Relaxed structures: Sn4SSe7

In Sn4SSe7, one Se atom in 21 (site 5 of 7) was replaced by Cl, As or Te. All runs used one cell of 36 atoms, in which the atoms and the lattice relaxed.

Cl substituting for Se (site 5 of 7) in Sn4SSe7 (P3m1), 1 in 21, spin-polarized, relaxed in PBE+D3(BJ) (VASP):
{"group": "P31m", "cell": {"a": 6.63, "c": 23.919}, "sites": [["Cl", "1a", 0, 0, 0.6904], ["S", "3c", 0, 0.6814, 0.8146], ["Se", "1a", 0, 0, 0.1823], ["Se", "1a", 0, 0, 0.4334], ["Se", "1a", 0, 0, 0.9313], ["Se", "2b", "1/3", "2/3", 0.1823], ["Se", "2b", "1/3", "2/3", 0.4336], ["Se", "2b", "1/3", "2/3", 0.6861], ["Se", "2b", "1/3", "2/3", 0.9304], ["Se", "3c", 0, 0.6663, 0.0645], ["Se", "3c", 0, 0.6667, 0.316], ["Se", "3c", 0, 0.6676, 0.5673], ["Sn", "3c", 0, 0.3335, 0.2491], ["Sn", "3c", 0, 0.3335, 0.5003], ["Sn", "3c", 0, 0.3335, 0.9977], ["Sn", "3c", 0, 0.3499, 0.7565]]}

Te substituting for Se (site 5 of 7) in Sn4SSe7 (P3m1), 1 in 21, relaxed in PBE+D3(BJ) (VASP):
{"group": "P31m", "cell": {"a": 6.636, "c": 23.962}, "sites": [["S", "3c", 0, 0.6676, 0.8176], ["Se", "1a", 0, 0, 0.1817], ["Se", "1a", 0, 0, 0.4332], ["Se", "1a", 0, 0, 0.9311], ["Se", "2b", "1/3", "2/3", 0.1818], ["Se", "2b", "1/3", "2/3", 0.4328], ["Se", "2b", "1/3", "2/3", 0.6909], ["Se", "2b", "1/3", "2/3", 0.931], ["Se", "3c", 0, 0.6644, 0.5665], ["Se", "3c", 0, 0.6667, 0.0643], ["Se", "3c", 0, 0.6668, 0.3152], ["Sn", "3c", 0, 0.3332, 0.2484], ["Sn", "3c", 0, 0.3334, 0.9975], ["Sn", "3c", 0, 0.3334, 0.4995], ["Sn", "3c", 0, 0.3392, 0.7575], ["Te", "1a", 0, 0, 0.6812]]}
